Relaxed structures: Sr7Ca3

The amount of Sc in Sr7Ca3 was varied, by putting it in place of one Sr atom (site 3 of 4) in cells of 50, 20 and 10 atoms. In each cell the atoms and the lattice relaxed.

Sr7Ca3 (C2/m), relaxed in PBEsol (our DFT code):
{"group": "C2/m", "cell": {"a": 20.843, "b": 5.77, "c": 8.189, "beta": 101.11}, "sites": [["Ca", "2c", 0, 0, 0.5], ["Ca", "4i", 0.202, 0, 0.0987], ["Sr", "2a", 0, 0, 0], ["Sr", "4i", 0.0998, 0.5, 0.3003], ["Sr", "4i", 0.1018, 0.5, 0.8026], ["Sr", "4i", 0.2004, 0, 0.6036]]}

Sr7Ca3 (C2/m), relaxed in r2SCAN-L (VASP):
{"group": "C2/m", "cell": {"a": 21.202, "b": 5.845, "c": 8.34, "beta": 101.14}, "sites": [["Ca", "2c", 0, 0, 0.5], ["Ca", "4i", 0.2022, 0, 0.0984], ["Sr", "2a", 0, 0, 0], ["Sr", "4i", 0.0996, 0.5, 0.3002], ["Sr", "4i", 0.102, 0.5, 0.8027], ["Sr", "4i", 0.2004, 0, 0.604]]}

Sr7Ca3 (C2/m), relaxed in HSE06 (our DFT code):
{"group": "C2/m", "cell": {"a": 21.531, "b": 5.915, "c": 8.48, "beta": 101.16}, "sites": [["Ca", "2c", 0, 0, 0.5], ["Ca", "4i", 0.2023, 0, 0.0986], ["Sr", "2a", 0, 0, 0], ["Sr", "4i", 0.0997, 0.5, 0.3001], ["Sr", "4i", 0.1018, 0.5, 0.8025], ["Sr", "4i", 0.2004, 0, 0.6038]]}

Sc substituting for Sr (site 3 of 4) in Sr7Ca3 (C2/m), 2.86% Sc, relaxed in r2SCAN (our DFT code):
50
Lattice="10.6581 8.8991 -0.0214 1.6584 -11.8432 -8.2023 -8.9316 8.8395 -8.1291" pbc="T T T"
Sr -7.219 -2.974 -16.315
Sr 0.9 2.981 -14.711
Sr -5.588 -0.021 -13.875
Sr 5.009 2.951 -13.909
Sr -1.446 -0.115 -13.16
Sr -1.539 5.934 -13.07
Ca 2.488 -0.101 -12.34
Ca 2.536 5.946 -12.227
Ca 2.553 11.807 -12.222
Sr 6.614 0.008 -11.468
Sr -4.019 -2.994 -11.409
Sr -3.964 2.925 -11.381
Sr 0.118 -2.998 -10.785
Sr 0.082 2.94 -10.626
Sr 0.023 8.878 -10.46
Sr 4.216 -2.975 -9.796
Sr 4.153 2.959 -9.812
Sr 4.204 8.874 -9.782
Sr -6.43 5.863 -9.732
Ca 8.211 -2.929 -9.007
Ca -2.44 -0.063 -9.01
Ca 8.193 2.961 -9.033
Ca -2.396 5.988 -8.897
Ca -2.37 11.728 -8.868
Sr 1.686 -5.923 -8.213
Sr 1.679 -0.051 -8.212
Sr 1.58 5.99 -8.12
Sr 1.621 11.749 -8.088
Ca 5.856 -5.916 -7.375
Ca 5.822 0.017 -7.399
Ca 5.779 5.906 -7.381
Ca -4.828 2.925 -7.345
Ca -4.615 8.86 -7.319
Sr -0.842 -3 -6.601
Sr 9.842 0.038 -6.558
Sr -0.842 2.899 -6.577
Sc -0.807 8.86 -6.543
Sr 3.259 2.963 -5.752
Sr 3.293 -2.981 -5.729
Sr 3.163 8.859 -5.729
Sr -3.148 5.979 -4.987
Sr 7.355 8.851 -4.969
Sr 7.38 2.962 -4.942
Ca 0.801 5.989 -4.167
Ca 0.811 -0.032 -4.104
Sr 4.893 0.014 -3.271
Sr 4.936 5.906 -3.233
Sr -1.605 2.962 -2.463
Sr 9.034 5.921 -2.454
Sr 2.524 2.979 -1.626

Sc substituting for Sr (site 3 of 4) in Sr7Ca3 (C2/m), 2.86% Sc, relaxed in PBEsol (our DFT code):
50
Lattice="10.3732 8.6515 -0.0129 1.6177 -11.5254 -7.9745 -8.7258 8.6257 -7.94" pbc="T T T"
Sr -7.06 -2.874 -15.902
Sr 0.85 2.913 -14.33
Sr -5.468 -0.006 -13.518
Sr 4.854 2.883 -13.537
Sr -1.432 -0.097 -12.819
Sr -1.529 5.788 -12.738
Ca 2.406 -0.089 -12.014
Ca 2.444 5.797 -11.912
Ca 2.454 11.504 -11.911
Sr 6.425 0.011 -11.157
Sr -3.929 -2.897 -11.115
Sr -3.888 2.862 -11.094
Sr 0.102 -2.909 -10.493
Sr 0.059 2.872 -10.355
Sr -0.003 8.655 -10.209
Sr 4.09 -2.89 -9.531
Sr 4.028 2.887 -9.549
Sr -6.291 5.728 -9.496
Sr 4.066 8.644 -9.527
Ca 7.992 -2.854 -8.76
Ca -2.384 -0.048 -8.779
Ca 7.973 2.884 -8.79
Ca -2.35 5.842 -8.679
Ca -2.334 11.431 -8.657
Sr 1.644 -5.765 -7.989
Sr 1.626 -0.041 -7.992
Sr 1.525 5.836 -7.913
Sr 1.557 11.451 -7.887
Ca 5.693 -5.764 -7.169
Ca 5.652 0.016 -7.195
Ca -4.725 2.863 -7.163
Ca 5.608 5.754 -7.184
Ca -4.533 8.636 -7.146
Sr -0.82 -2.913 -6.423
Sr 9.579 0.03 -6.379
Sr -0.828 2.833 -6.413
Sc -0.804 8.634 -6.385
Sr 3.205 -2.901 -5.569
Sr 3.163 2.889 -5.594
Sr 3.07 8.632 -5.578
Sr -3.085 5.828 -4.867
Sr 7.174 2.882 -4.805
Sr 7.152 8.617 -4.833
Ca 0.769 5.833 -4.061
Ca 0.788 -0.027 -3.994
Sr 4.764 0.009 -3.179
Sr 4.794 5.751 -3.149
Sr -1.571 2.887 -2.41
Sr 8.788 5.757 -2.383
Sr 2.451 2.893 -1.581

Sc substituting for Sr (site 3 of 4) in Sr7Ca3 (C2/m), 2.86% Sc, relaxed in HSE06 (our DFT code):
50
Lattice="10.6956 8.9432 -0.0271 1.6658 -11.8987 -8.2431 -8.9423 8.8636 -8.1388" pbc="T T T"
Sr -7.227 -3.01 -16.366
Sr 0.921 2.973 -14.767
Sr 5.042 2.951 -13.962
Sr -5.597 -0.039 -13.916
Sr -1.439 -0.126 -13.207
Sr -1.523 5.939 -13.108
Ca 2.507 -0.113 -12.39
Ca 2.562 5.955 -12.269
Ca 2.58 11.849 -12.263
Sr 6.649 0 -11.514
Sr -4.016 -3.017 -11.447
Sr -3.966 2.925 -11.417
Sr 0.128 -3.013 -10.826
Sr 0.097 2.943 -10.662
Sr 0.045 8.9 -10.489
Sr 4.229 -2.992 -9.839
Sr 4.184 2.965 -9.848
Sr -6.435 5.877 -9.755
Sr 4.229 8.902 -9.813
Ca 8.242 -2.948 -9.053
Ca 8.233 2.971 -9.071
Ca -2.435 -0.067 -9.043
Ca -2.384 6.003 -8.92
Ca -2.355 11.763 -8.892
Sr 1.689 -5.952 -8.247
Sr 1.692 -0.049 -8.242
Sr 1.602 6.006 -8.143
Sr 1.641 11.789 -8.113
Ca 5.871 -5.942 -7.411
Ca 5.85 0.013 -7.425
Ca -4.829 2.931 -7.359
Ca 5.816 5.929 -7.405
Ca -4.609 8.888 -7.325
Sr -0.836 -3.012 -6.627
Sr 9.879 0.033 -6.594
Sr -0.829 2.913 -6.592
Sc -0.79 8.892 -6.556
Sr 3.305 -2.991 -5.759
Sr 3.287 2.973 -5.77
Sr 3.184 8.894 -5.745
Sr 7.418 2.975 -4.965
Sr -3.146 6 -4.99
Sr 7.394 8.892 -4.987
Ca 0.809 6.016 -4.176
Ca 0.822 -0.031 -4.12
Sr 4.92 0.014 -3.287
Sr 4.964 5.931 -3.248
Sr -1.606 2.97 -2.461
Sr 9.07 5.95 -2.475
Sr 2.53 2.992 -1.629

Sc substituting for Sr (site 3 of 4) in Sr7Ca3 (C2/m), 7.14% Sc, relaxed in r2SCAN (our DFT code):
20
Lattice="-1.6701 5.8112 8.1621 -1.6761 -5.8157 8.1643 10.5858 -2.9015 -0.0299" pbc="T T T"
Sr 5.75 -2.806 3.173
Ca 9.683 -2.803 4.004
Sr 3.239 0.022 4.974
Sr 7.334 0.01 5.606
Sr 7.268 -5.817 5.768
Sr 0.818 -2.936 6.516
Sr 0.804 2.935 6.597
Ca 4.864 -3.016 7.391
Ca 4.853 3.019 7.414
Sr 8.823 -8.627 8.179
Sr 8.841 -2.996 8.175
Ca 2.582 -5.799 8.974
Ca 2.437 -0.017 8.969
Sc 6.42 -5.811 9.75
Sr 6.417 0 9.746
Sr -0.172 -2.937 10.595
Sr -0.062 2.936 10.602
Sr 4.072 -3.003 11.326
Ca 8.018 -3.008 12.133
Sr 1.577 -0.022 13.013

Sc substituting for Sr (site 3 of 4) in Sr7Ca3 (C2/m), 7.14% Sc, relaxed in PBEsol (our DFT code):
20
Lattice="-1.5989 5.6918 7.939 -1.6146 -5.6948 7.938 10.2776 -2.8325 -0.0065" pbc="T T T"
Sr 5.583 -2.744 3.096
Ca 9.41 -2.743 3.921
Sr 3.154 0.023 4.839
Sr 7.135 0.017 5.469
Sr 7.067 -5.689 5.623
Sr 0.805 -2.871 6.349
Sr 0.8 2.876 6.422
Ca 4.743 -2.943 7.193
Ca 4.74 2.958 7.211
Sr 8.586 -8.446 7.976
Sr 8.608 -2.917 7.976
Ca 2.514 -5.675 8.732
Ca 2.38 -0.012 8.73
Sc 6.252 -5.684 9.496
Sr 6.253 0.008 9.495
Sr -0.146 -2.874 10.317
Sr -0.039 2.878 10.325
Sr 3.975 -2.933 11.026
Ca 7.811 -2.927 11.832
Sr 1.556 -0.015 12.663

Sc substituting for Sr (site 3 of 4) in Sr7Ca3 (C2/m), 7.14% Sc, relaxed in HSE06 (our DFT code):
20
Lattice="-1.678 5.8367 8.1729 -1.6799 -5.8409 8.1757 10.6228 -2.9178 -0.0301" pbc="T T T"
Sr 5.778 -2.825 3.181
Ca 9.717 -2.817 4.008
Sr 3.255 0.016 4.973
Sr 7.362 0.008 5.604
Sr 7.291 -5.847 5.784
Sr 0.813 -2.945 6.531
Sr 0.802 2.942 6.599
Ca 4.88 -3.029 7.398
Ca 4.868 3.028 7.423
Sr 8.854 -8.672 8.194
Sr 8.861 -3.008 8.184
Ca 2.598 -5.831 8.993
Ca 2.442 -0.013 8.985
Sc 6.45 -5.839 9.764
Sr 6.441 -0.002 9.758
Sr -0.176 -2.943 10.609
Sr -0.059 2.942 10.617
Sr 4.087 -3.014 11.34
Ca 8.044 -3.027 12.146
Sr 1.583 -0.019 13.036

Sc substituting for Sr (site 3 of 4) in Sr7Ca3 (C2/m), 14.3% Sc, relaxed in r2SCAN (our DFT code):
10
Lattice="0 4.1673 0 -1.8835 0 9.8663 11.7427 -2.0837 -0.0659" pbc="T T T"
Sr 11.578 2.084 0.29
Ca 4.409 0 0.551
Sc 9.016 0 1.936
Sr 1.978 2.084 3.262
Sr 6.392 2.084 3.495
Ca 10.452 2.084 4.323
Sr 3.942 0 6.405
Sr 8.061 0 6.839
Sr 0.487 2.084 7.475
Ca 5.665 2.084 9.427

Sc substituting for Sr (site 3 of 4) in Sr7Ca3 (C2/m), 14.3% Sc, relaxed in PBEsol (our DFT code):
10
Lattice="0 4.1221 0 -1.8036 0 9.4581 11.4453 -2.0611 -0.0249" pbc="T T T"
Sr 11.273 2.061 0.298
Ca 4.333 0 0.586
Sc 8.787 0 1.886
Sr 1.917 2.061 3.089
Sr 6.249 2.061 3.399
Ca 10.237 2.061 4.218
Sr 3.823 0 6.101
Sr 7.881 0 6.586
Sr 0.53 2.061 7.231
Ca 5.526 2.061 9.018

Sc substituting for Sr (site 3 of 4) in Sr7Ca3 (C2/m), 14.3% Sc, relaxed in r2SCAN-L (VASP):
10
Lattice="0 4.1412 0 -1.8509 0 9.7334 11.6254 -2.0706 -0.0486" pbc="T T T"
Sr 11.48 2.071 0.297
Ca 4.358 0 0.55
Sc 8.936 0 1.911
Sr 1.965 2.071 3.223
Sr 6.328 2.071 3.462
Ca 10.357 2.071 4.288
Sr 3.907 0 6.324
Sr 7.988 0 6.771
Sr 0.5 2.071 7.379
Ca 5.605 2.071 9.304

Sc substituting for Sr (site 3 of 4) in Sr7Ca3 (C2/m), 14.3% Sc, relaxed in HSE06 (our DFT code):
10
Lattice="0 4.162 0 -1.9036 0 9.9716 11.786 -2.081 -0.0823" pbc="T T T"
Sr 11.608 2.081 0.286
Ca 4.422 0 0.543
Sc 9.042 0 1.938
Sr 1.978 2.081 3.314
Sr 6.432 2.081 3.525
Ca 10.459 2.081 4.337
Sr 3.96 0 6.477
Sr 8.084 0 6.904
Sr 0.469 2.081 7.528
Ca 5.695 2.081 9.525
